Ca3Pt3NiPd2Ge6 (F222)

This crystal was derived from CaCoPdGe2 (I-4m2) by replacing Co by Pt, then replacing 33.3% of the Pd by Ni in an ordered pattern.

Method
Structure relaxed by PBEsol in a DFT program. Also run on that structure: the hybrid HSE06 and the hybrid HSE12. Relaxed separately: the machine-learned potential MACE-MPA-0.

Computing times, on virtual CPUs of a shared AMD EPYC server
Method | k-points | One run
PBEsol | 7×7×7 | 3.7 min on 1 CPU
r2SCAN | 7×7×7 | 1.9 min on 2 CPUs
HSE06 | 7×7×7 | 2.1 min on 16 CPUs
HSE12 | 7×7×7 | 2.2 min on 16 CPUs
MACE-MPA-0 | n/a | under 1 s on 1 CPU
One run is the wall time to compute the 15-atom cell from scratch, at fixed geometry with those k-points, plus any analysis of its bands, orbitals and charges, which differs between methods.

A machine-learned potential finds that this structure, once disturbed, distorts and gains at least 8 meV per atom. The properties listed below are for a state with no moment on Ni. HSE06 tends to make a metal's bands too wide and its moments too large, so a GGA is often nearer to measurement. HSE12 tends to make a metal's bands too wide and its moments too large, so a GGA is often nearer to measurement. HSE12 is a refit of the screened hybrid HSE06, with more exact exchange. The density of states is a broadened average over interpolated bands, and can be 20% or more from the value at the Fermi level itself.

Properties
Formation energy (eV/atom): PBEsol gives −0.734, MACE-MPA-0 gives −0.716
Volume per atom (Å³): PBEsol gives 18.11, MACE-MPA-0 gives 18.75
Bulk modulus (GPa): PBEsol gives 102
Density of states within 0.4 eV of E_F (states/eV per atom): PBEsol gives 0.53, HSE06 gives 0.40, HSE12 gives 0.37
Shear modulus (GPa): PBEsol gives 27
Debye temperature from elasticity (K): PBEsol gives 225

It has no band gap in PBEsol. It has none in HSE06 or HSE12 either.

Stability
At 0 K, PBEsol finds no imaginary vibration at the zone centre, though MACE-MPA-0 finds a vibration that is very soft or unstable.

Structure
Orthorhombic, F222 (No. 22), with a = 6.000 Å, b = 10.073 Å, c = 17.976 Å
Ca 8g (0, 0, 0.3328), 4a (0, 0, 0)
Pt 4d (1/4, 1/4, 3/4), 8h (1/4, 1/4, 0.0812)
Ge 16k (0.016, 0.1256, 0.1709), 8f (0, 0.3765, 0)
Ni 4c (1/4, 1/4, 1/4)
Pd 8h (1/4, 1/4, 0.5879)